Relaxed structures: W3Ge2Si4

Films of W3Ge2Si4 with (100) faces were cut to different thicknesses. Each has the bulk's composition, and bare surfaces. Indices refer to the conventional cell of the ordered crystal (C2/m). On the tetragonal axes of the simpler crystal in which Si and Ge aren't told apart, (100) is of the type {001}. The in-plane lattice was held at the bulk's, and all atoms relaxed.

W3Ge2Si4 (C2/m), relaxed in PBE:
{"group": "C2/m", "cell": {"a": 8.636, "b": 3.268, "c": 9.823, "beta": 112.24}, "sites": [["Ge", "4i", 0.1658, 0.5, 0.5596], ["Si", "4i", 0.1618, 0.5, 0.215], ["Si", "4i", 0.1656, 0.5, 0.8896], ["W", "2a", 0, 0, 0], ["W", "4i", 0.0027, 0, 0.6746]]}

The (100) surface of W3Ge2Si4 (C2/m), 4.0 Å film, relaxed in PBE:
9
Lattice="3.2677 0 0 0 9.8226 0 0 0 15.6503" pbc="T T F"
Ge 0 3.277 6.42
Si 0 0.006 6.606
Si 0 6.548 6.605
W 1.634 1.574 7.825
W 1.634 4.981 7.825
W 1.634 8.189 7.825
Si 0 0.007 9.045
Si 0 6.548 9.045
Ge 0 3.277 9.23

The (100) surface of W3Ge2Si4 (C2/m), 8.0 Å film, relaxed in PBE:
18
Lattice="3.2677 0 0 0 9.8226 0 0 0 19.6472" pbc="T T F"
Ge 0 3.277 6.267
Si 0 -0.001 6.643
Si 0 6.557 6.646
W 1.634 1.585 7.853
W 1.634 4.981 7.871
W 1.634 8.191 7.889
Ge 0 3.293 9.094
Si 0 6.547 9.181
Si 0 9.808 9.17
Si 1.634 4.935 10.477
Si 1.634 8.196 10.466
Ge 1.634 1.627 10.553
W 0 3.336 11.794
W 0 6.552 11.758
W 0 9.762 11.776
Si 1.634 4.921 13.005
Si 1.634 8.186 13.001
Ge 1.634 1.644 13.381

The (100) surface of W3Ge2Si4 (C2/m), 12.0 Å film, relaxed in PBE:
27
Lattice="3.2677 0 0 0 9.8226 0 0 0 23.644" pbc="T T F"
Ge 0 3.276 6.262
Si 0 6.561 6.645
Si 0 9.814 6.623
W 1.634 1.583 7.815
W 1.634 4.983 7.856
W 1.634 8.182 7.887
Ge 0 3.312 9.071
Si 0 9.787 9.14
Si 0 6.544 9.171
Ge 1.634 1.62 10.475
Si 1.634 4.948 10.503
Si 1.634 8.183 10.491
W 0 3.347 11.835
W 0 6.555 11.822
W 0 9.762 11.809
Si 1.634 8.161 13.141
Ge 1.634 1.666 13.169
Si 1.634 4.926 13.153
Si 0 3.323 14.504
Si 0 6.565 14.473
Ge 0 9.797 14.573
W 1.634 1.704 15.829
W 1.634 4.927 15.757
W 1.634 8.126 15.788
Si 0 3.295 17.021
Si 0 6.548 16.999
Ge 0 0.01 17.382

The (100) surface of W3Ge2Si4 (C2/m), 16.0 Å film, relaxed in PBE:
36
Lattice="3.2677 0 0 0 9.8226 0 0 0 27.6409" pbc="T T F"
Ge 0 3.274 6.253
Si 0 6.567 6.642
Si 0 9.814 6.617
W 1.634 1.584 7.82
W 1.634 4.986 7.861
W 1.634 8.183 7.897
Ge 0 3.315 9.068
Si 0 9.788 9.136
Si 0 6.544 9.172
Ge 1.634 1.623 10.47
Si 1.634 4.948 10.496
Si 1.634 8.182 10.487
W 0 3.35 11.829
W 0 6.549 11.822
W 0 9.764 11.8
Ge 1.634 1.689 13.143
Si 1.634 4.927 13.139
Si 1.634 8.136 13.115
Si 0 3.339 14.526
Si 0 6.548 14.502
Ge 0 9.786 14.498
W 1.634 1.711 15.84
W 1.634 4.926 15.819
W 1.634 8.126 15.812
Si 0 6.527 17.145
Ge 0 0.03 17.171
Si 0 3.293 17.154
Si 1.634 1.687 18.505
Si 1.634 4.931 18.469
Ge 1.634 8.16 18.573
W 0 3.292 19.744
W 0 0.068 19.821
W 0 6.489 19.78
Si 1.634 1.661 21.024
Si 1.634 4.908 20.999
Ge 1.634 8.201 21.388
